Al2Ni3In (R-3m)

This crystal was modelled from Mg2Ni3In (R-3m) by replacing Mg by Al.

We optimised the atoms and lattice with plane-wave r2SCAN in our DFT code, keeping the symmetry. For comparison we relaxed it with PBEsol (our DFT code).

Computing times, on virtual CPUs of a shared AMD EPYC server
Method | k-points | One run
r2SCAN (our DFT code) | 9×9×9 | 41 s on 1 CPU
PBEsol (our DFT code) | 9×9×9 | 30 s on 1 CPU
mBEEF (VASP) | 9×9×9 | not given
r2SCAN+rVV10 (our DFT code) | 9×9×9 | 30 s on 1 CPU
HSE06 (our DFT code) | 7×7×7 | 40 s on 4 CPUs
PBEsol+DMFT (w2dynamics) | 12×12×12 | not given
One run is the wall time to compute the 6-atom cell from scratch, at fixed geometry with those k-points, plus any analysis of its bands, orbitals and charges, which differs between methods. DMFT's k-points and times are for primitive cells, which can have fewer atoms, and one run covers its bands and all the iterations of its loop.

A machine-learned potential finds that this structure, once disturbed, distorts and gains at least 178 meV per atom. The properties listed below are for a state with no moment on Ni. The plasma energy is the unscreened one, from the bands' slopes on the Fermi surface, which was sampled on a fine grid of its own, and not on the k-mesh. It is not the plasmon's energy, which is shifted by transitions between bands. Among metals that have been measured, Drude fits to optical data mostly come within 10% of such values for simple and noble metals. They are up to about 40% lower for transition metals and their compounds, and lower still for strongly correlated ones. The mean over directions is a root mean square, and can be far from the value in any one direction: here the values in the basal plane and along c differ by a factor of up to 2.0. The product ρλ of resistivity and mean free path follows from the Fermi surface alone, which was sampled on a fine grid of its own, and not on the k-mesh. It assumes one mean free path λ for all electrons, and gives neither ρ nor λ by itself. The smaller it is, the less resistivity a thin film's or wire's surfaces add. As a guide to real films it is rough: among metals that have been measured, fits to resistivity against thickness match it for some, and are larger for most, at times tenfold. The mean over directions is a harmonic one, and can be far from the value in any one direction: here the values in the basal plane and along c differ by a factor of up to 3.6.

The crystal is trigonal (R-3m). Its primitive cell in extended XYZ format, in Å:
6
Lattice="2.4331 1.4048 4.068 -2.4331 1.4048 4.068 0 -2.8095 4.068" pbc="T T T"
Al 0 0 4.769
Al 0 0 7.435
Ni 0 -1.405 2.034
Ni 1.217 0.702 2.034
Ni -1.217 0.702 2.034
In 0 0 0

Formation energy (eV/atom): r2SCAN gives −0.100, PBEsol gives −0.129
Volume per atom (Å³): r2SCAN gives 13.90, PBEsol gives 13.84
Drude plasma energy (mean over directions), in eV: r2SCAN gives 4.33, PBEsol gives 4.26
Resistivity times mean free path, ρλ (mean over directions), in 10⁻¹⁶ Ω m²: r2SCAN gives 15.7, PBEsol gives 14.9

It has no band gap in r2SCAN, and the states at the Fermi level are mainly Ni d. It has none in HSE06 either. Dynamical mean-field theory (PBEsol+DMFT in w2dynamics; U = 8.5 eV and J = 0.93 eV on Ni d) describes the paramagnet at 600 K. Such results depend on U and J. The paramagnet is a Fermi liquid. It has a mass enhancement of 1.4 and no large unscreened d moment.

At 0 K, PBEsol finds it unstable, with imaginary vibration at the zone centre (down to 88i cm⁻¹).